Computed properties of SnCSi4 (P1)

SnCSi4 was built from GeSi2 (Cm; itself made from Si by substitution) by replacing Ge by Sn, then replacing 50% of the Sn by C in an ordered pattern.

PBEsol: plane-wave DFT (our DFT code), gave the structure
HSE03: hybrid DFT (our DFT code), at the PBEsol geometry
PET-OMAD-S: machine-learned potential, relaxed for itself

Computing times, on virtual CPUs of a shared Intel Xeon (Granite Rapids) server
Method | k-points | One run
PBEsol (our DFT code) | 5×5×4 | 3.4 min on 1 CPU
r2SCAN (VASP) | 5×5×4 | not given
HSE03 (our DFT code) | 3×3×3 | 7.3 min on 2 CPUs
PET-OMAD-S | n/a | under 1 s on 1 CPU
One run is the wall time to compute the 12-atom cell from scratch, at fixed geometry with those k-points, plus any analysis of its bands, orbitals and charges, which differs between methods.

The HSE03 k-mesh misses a band edge, which was reached by a step of 0.15 eV along the PBEsol bands. The formation energy's elemental references include diamond-cubic C.

data_SnCSi4
_symmetry_space_group_name_H-M 'P1'
_symmetry_Int_Tables_number 1
_cell_length_a 6.389
_cell_length_b 6.409
_cell_length_c 6.409
_cell_angle_alpha 60.46
_cell_angle_beta 71.3
_cell_angle_gamma 81.04
loop_
_atom_site_label
_atom_site_fract_x
_atom_site_fract_y
_atom_site_fract_z
Si1 0.7575 0.0794 0.6885
Si2 0.7552 0.6123 0.4162
Si3 0.7416 0.3238 0.155
Si4 0.1411 0.0157 0.5637
Si5 0.1384 0.6922 0.2909
Si6 0.2193 0.6671 0.9185
Si7 0.129 0.2772 0.0007
Si8 0.3048 0.3335 0.5629
Sn1 0.5841 0.9946 0.1426
Sn2 0.6349 0.6748 0.7915
C1 0.6296 0.3401 0.4592
C2 0.2147 0.9892 0.2604

Property | PBEsol | HSE03 | PET-OMAD-S
Band gap (eV) | 0.02 | 0.43 | n/a
Formation energy (eV/atom) | 0.203 | n/a | 0.191
Volume per atom (Å³) | 18.02 | n/a | 17.96
Bulk modulus (GPa) | 101 | n/a | 99
Shear modulus (GPa) | 63 | n/a | 53

At 0 K, PBEsol finds no imaginary vibration at the zone centre. In PBEsol it is unstable against its elements.